Relaxed structures: LaY

Biaxial strain was applied to LaY in the (0001) plane. Positive strain is tensile. The atoms and the rest of the lattice relaxed, so that the only stress is the imposed one.

LaY (R3m), relaxed in PBEsol (VASP):
{"group": "R3m", "cell": {"a": 3.607, "c": 51.907}, "sites": [["La", "3a", 0, 0, 0.001], ["La", "3a", 0, 0, 0.4992], ["La", "3a", 0, 0, 0.6104], ["Y", "3a", 0, 0, 0.1103], ["Y", "3a", 0, 0, 0.3898], ["Y", "3a", 0, 0, 0.8873]]}

LaY (R3m), relaxed in LDA (CP2K):
{"group": "R3m", "cell": {"a": 3.593, "c": 51.849}, "sites": [["La", "3a", 0, 0, 0.3906], ["La", "3a", 0, 0, 0.5012], ["La", "3a", 0, 0, 0.998], ["Y", "3a", 0, 0, 0.1131], ["Y", "3a", 0, 0, 0.6095], ["Y", "3a", 0, 0, 0.8898]]}

LaY (R3m), -0.5% biaxial strain in the (0001) plane, relaxed in r2SCAN (VASP):
{"group": "R3m", "cell": {"a": 3.685, "c": 53.442}, "sites": [["La", "3a", 0, 0, 0.3902], ["La", "3a", 0, 0, 0.5009], ["La", "3a", 0, 0, 0.9986], ["Y", "3a", 0, 0, 0.1126], ["Y", "3a", 0, 0, 0.6098], ["Y", "3a", 0, 0, 0.8899]]}

LaY (R3m), -0.5% biaxial strain in the (0001) plane, relaxed in PBEsol (VASP):
{"group": "R3m", "cell": {"a": 3.589, "c": 52.008}, "sites": [["La", "3a", 0, 0, 0.3896], ["La", "3a", 0, 0, 0.5008], ["La", "3a", 0, 0, 0.999], ["Y", "3a", 0, 0, 0.1127], ["Y", "3a", 0, 0, 0.6102], ["Y", "3a", 0, 0, 0.8897]]}

LaY (R3m), -0.5% biaxial strain in the (0001) plane, relaxed in LDA (CP2K):
{"group": "R3m", "cell": {"a": 3.575, "c": 51.968}, "sites": [["La", "3a", 0, 0, 0.3906], ["La", "3a", 0, 0, 0.5012], ["La", "3a", 0, 0, 0.998], ["Y", "3a", 0, 0, 0.1131], ["Y", "3a", 0, 0, 0.6095], ["Y", "3a", 0, 0, 0.8897]]}

LaY (R3m), -1.5% biaxial strain in the (0001) plane, relaxed in r2SCAN (VASP):
{"group": "R3m", "cell": {"a": 3.648, "c": 53.659}, "sites": [["La", "3a", 0, 0, 0.3902], ["La", "3a", 0, 0, 0.5009], ["La", "3a", 0, 0, 0.9986], ["Y", "3a", 0, 0, 0.1126], ["Y", "3a", 0, 0, 0.6099], ["Y", "3a", 0, 0, 0.8898]]}

LaY (R3m), -1.5% biaxial strain in the (0001) plane, relaxed in PBEsol (VASP):
{"group": "R3m", "cell": {"a": 3.553, "c": 52.226}, "sites": [["La", "3a", 0, 0, 0.001], ["La", "3a", 0, 0, 0.4992], ["La", "3a", 0, 0, 0.6103], ["Y", "3a", 0, 0, 0.1103], ["Y", "3a", 0, 0, 0.3898], ["Y", "3a", 0, 0, 0.8872]]}

LaY (R3m), -1.5% biaxial strain in the (0001) plane, relaxed in LDA (CP2K):
{"group": "R3m", "cell": {"a": 3.54, "c": 52.218}, "sites": [["La", "3a", 0, 0, 0.3907], ["La", "3a", 0, 0, 0.5011], ["La", "3a", 0, 0, 0.998], ["Y", "3a", 0, 0, 0.1131], ["Y", "3a", 0, 0, 0.6094], ["Y", "3a", 0, 0, 0.8897]]}

LaY (R3m), -1.5% biaxial strain in the (0001) plane, other dimensions held, relaxed in r2SCAN (VASP):
{"group": "R3m", "cell": {"a": 3.648, "c": 53.337}, "sites": [["La", "3a", 0, 0, 0.3901], ["La", "3a", 0, 0, 0.5009], ["La", "3a", 0, 0, 0.9987], ["Y", "3a", 0, 0, 0.1126], ["Y", "3a", 0, 0, 0.6099], ["Y", "3a", 0, 0, 0.8898]]}

LaY (R3m), -1.5% biaxial strain in the (0001) plane, other dimensions held, relaxed in PBEsol (VASP):
{"group": "R3m", "cell": {"a": 3.553, "c": 51.907}, "sites": [["La", "3a", 0, 0, 0.001], ["La", "3a", 0, 0, 0.4992], ["La", "3a", 0, 0, 0.6104], ["Y", "3a", 0, 0, 0.1104], ["Y", "3a", 0, 0, 0.3898], ["Y", "3a", 0, 0, 0.8872]]}

LaY (R3m), -1.5% biaxial strain in the (0001) plane, other dimensions held, relaxed in LDA (CP2K):
{"group": "R3m", "cell": {"a": 3.54, "c": 51.844}, "sites": [["La", "3a", 0, 0, 0.3906], ["La", "3a", 0, 0, 0.5011], ["La", "3a", 0, 0, 0.998], ["Y", "3a", 0, 0, 0.1131], ["Y", "3a", 0, 0, 0.6095], ["Y", "3a", 0, 0, 0.8897]]}
